Relaxed structures: Ba2IrO4

A uniaxial stress strained Ba2IrO4 along [110]. Positive strain is tensile. The atoms and the rest of the lattice relaxed, so that the only stress is the imposed one.

Ba2IrO4 (I4/mmm), relaxed in LDA (Quantum ESPRESSO):
{"group": "I4/mmm", "cell": {"a": 3.958, "c": 13.135}, "sites": [["Ba", "4e", 0, 0, 0.3543], ["Ir", "2a", 0, 0, 0], ["O", "4c", 0, 0.5, 0], ["O", "4e", 0, 0, 0.155]]}

Ba2IrO4 (I4/mmm), relaxed in TM (VASP):
{"group": "I4/mmm", "cell": {"a": 4.021, "c": 13.292}, "sites": [["Ba", "4e", 0, 0, 0.3552], ["Ir", "2a", 0, 0, 0], ["O", "4c", 0, 0.5, 0], ["O", "4e", 0, 0, 0.1558]]}

Ba2IrO4 (I4/mmm), relaxed in optB88-vdW (CP2K):
{"group": "I4/mmm", "cell": {"a": 4.051, "c": 13.542}, "sites": [["Ba", "4e", 0, 0, 0.3547], ["Ir", "2a", 0, 0, 0], ["O", "4c", 0, 0.5, 0], ["O", "4e", 0, 0, 0.154]]}

Ba2IrO4 (I4/mmm), -0.5% uniaxial strain along [110], relaxed in r2SCAN (our DFT code):
{"group": "Fmmm", "cell": {"a": 5.643, "b": 5.684, "c": 13.368}, "sites": [["Ba", "8i", 0, 0, 0.3548], ["Ir", "4a", 0, 0, 0], ["O", "8e", 0.25, 0.25, 0], ["O", "8i", 0, 0, 0.1542]]}

Ba2IrO4 (I4/mmm), -0.5% uniaxial strain along [110], relaxed in PBEsol (our DFT code):
{"group": "Fmmm", "cell": {"a": 5.603, "b": 5.646, "c": 13.207}, "sites": [["Ba", "8i", 0, 0, 0.3546], ["Ir", "4a", 0, 0, 0], ["O", "8e", 0.25, 0.25, 0], ["O", "8i", 0, 0, 0.1552]]}

Ba2IrO4 (I4/mmm), -0.5% uniaxial strain along [110], relaxed in TM (VASP):
{"group": "Fmmm", "cell": {"a": 5.659, "b": 5.701, "c": 13.302}, "sites": [["Ba", "8i", 0, 0, 0.3552], ["Ir", "4a", 0, 0, 0], ["O", "8e", 0.25, 0.25, 0], ["O", "8i", 0, 0, 0.1558]]}

Ba2IrO4 (I4/mmm), -0.5% uniaxial strain along [110], relaxed in HSE06 (our DFT code):
{"group": "Fmmm", "cell": {"a": 5.606, "b": 5.647, "c": 13.361}, "sites": [["Ba", "8i", 0, 0, 0.3549], ["Ir", "4a", 0, 0, 0], ["O", "8e", 0.25, 0.25, 0], ["O", "8i", 0, 0, 0.1536]]}

Ba2IrO4 (I4/mmm), -1% uniaxial strain along [110], relaxed in r2SCAN (our DFT code):
{"group": "Fmmm", "cell": {"a": 5.615, "b": 5.696, "c": 13.38}, "sites": [["Ba", "8i", 0, 0, 0.3548], ["Ir", "4a", 0, 0, 0], ["O", "8e", 0.25, 0.25, 0], ["O", "8i", 0, 0, 0.1541]]}

Ba2IrO4 (I4/mmm), -1% uniaxial strain along [110], relaxed in PBEsol (our DFT code):
{"group": "Fmmm", "cell": {"a": 5.575, "b": 5.658, "c": 13.217}, "sites": [["Ba", "8i", 0, 0, 0.3546], ["Ir", "4a", 0, 0, 0], ["O", "8e", 0.25, 0.25, 0], ["O", "8i", 0, 0, 0.1552]]}

Ba2IrO4 (I4/mmm), -1% uniaxial strain along [110], relaxed in TM (VASP):
{"group": "Fmmm", "cell": {"a": 5.63, "b": 5.715, "c": 13.312}, "sites": [["Ba", "8i", 0, 0, 0.3551], ["Ir", "4a", 0, 0, 0], ["O", "8e", 0.25, 0.25, 0], ["O", "8i", 0, 0, 0.1557]]}

Ba2IrO4 (I4/mmm), -1% uniaxial strain along [110], relaxed in HSE06 (our DFT code):
{"group": "Fmmm", "cell": {"a": 5.578, "b": 5.659, "c": 13.374}, "sites": [["Ba", "8i", 0, 0, 0.3548], ["Ir", "4a", 0, 0, 0], ["O", "8e", 0.25, 0.25, 0], ["O", "8i", 0, 0, 0.1535]]}

Ba2IrO4 (I4/mmm), -1.5% uniaxial strain along [110], relaxed in r2SCAN (our DFT code):
{"group": "Fmmm", "cell": {"a": 5.587, "b": 5.709, "c": 13.393}, "sites": [["Ba", "8i", 0, 0, 0.3548], ["Ir", "4a", 0, 0, 0], ["O", "8e", 0.25, 0.25, 0], ["O", "8i", 0, 0, 0.154]]}

Ba2IrO4 (I4/mmm), -1.5% uniaxial strain along [110], relaxed in PBEsol (our DFT code):
{"group": "Fmmm", "cell": {"a": 5.547, "b": 5.672, "c": 13.228}, "sites": [["Ba", "8i", 0, 0, 0.3546], ["Ir", "4a", 0, 0, 0], ["O", "8e", 0.25, 0.25, 0], ["O", "8i", 0, 0, 0.1551]]}

Ba2IrO4 (I4/mmm), -1.5% uniaxial strain along [110], relaxed in LDA (Quantum ESPRESSO):
{"group": "Fmmm", "cell": {"a": 5.514, "b": 5.639, "c": 13.167}, "sites": [["Ba", "8i", 0, 0, 0.3542], ["Ir", "4a", 0, 0, 0], ["O", "8e", 0.25, 0.25, 0], ["O", "8i", 0, 0, 0.1548]]}

Ba2IrO4 (I4/mmm), -1.5% uniaxial strain along [110], relaxed in TM (VASP):
{"group": "Fmmm", "cell": {"a": 5.602, "b": 5.729, "c": 13.323}, "sites": [["Ba", "8i", 0, 0, 0.3551], ["Ir", "4a", 0, 0, 0], ["O", "8e", 0.25, 0.25, 0], ["O", "8i", 0, 0, 0.1557]]}

Ba2IrO4 (I4/mmm), -1.5% uniaxial strain along [110], relaxed in HSE06 (our DFT code):
{"group": "Fmmm", "cell": {"a": 5.55, "b": 5.671, "c": 13.387}, "sites": [["Ba", "8i", 0, 0, 0.3548], ["Ir", "4a", 0, 0, 0], ["O", "8e", 0.25, 0.25, 0], ["O", "8i", 0, 0, 0.1535]]}

Ba2IrO4 (I4/mmm), -1.5% uniaxial strain along [110], relaxed in optB88-vdW (CP2K):
{"group": "Fmmm", "cell": {"a": 5.643, "b": 5.763, "c": 13.579}, "sites": [["Ba", "8i", 0, 0, 0.3546], ["Ir", "4a", 0, 0, 0], ["O", "8e", 0.25, 0.25, 0], ["O", "8i", 0, 0, 0.1538]]}

Ba2IrO4 (I4/mmm), -1.5% uniaxial strain along [110], other dimensions held, relaxed in r2SCAN (our DFT code):
{"group": "Fmmm", "cell": {"a": 5.587, "b": 5.672, "c": 13.356}, "sites": [["Ba", "8i", 0, 0, 0.3545], ["Ir", "4a", 0, 0, 0], ["O", "8e", 0.25, 0.25, 0], ["O", "8i", 0, 0, 0.1544]]}

Ba2IrO4 (I4/mmm), -1.5% uniaxial strain along [110], other dimensions held, relaxed in PBEsol (our DFT code):
{"group": "Fmmm", "cell": {"a": 5.547, "b": 5.631, "c": 13.195}, "sites": [["Ba", "8i", 0, 0, 0.3543], ["Ir", "4a", 0, 0, 0], ["O", "8e", 0.25, 0.25, 0], ["O", "8i", 0, 0, 0.1554]]}

Ba2IrO4 (I4/mmm), -1.5% uniaxial strain along [110], other dimensions held, relaxed in TM (VASP):
{"group": "Fmmm", "cell": {"a": 5.602, "b": 5.687, "c": 13.293}, "sites": [["Ba", "8i", 0, 0, 0.3548], ["Ir", "4a", 0, 0, 0], ["O", "8e", 0.25, 0.25, 0], ["O", "8i", 0, 0, 0.1559]]}

Ba2IrO4 (I4/mmm), -1.5% uniaxial strain along [110], other dimensions held, relaxed in HSE06 (our DFT code):
{"group": "Fmmm", "cell": {"a": 5.55, "b": 5.635, "c": 13.347}, "sites": [["Ba", "8i", 0, 0, 0.3544], ["Ir", "4a", 0, 0, 0], ["O", "8e", 0.25, 0.25, 0], ["O", "8i", 0, 0, 0.1539]]}
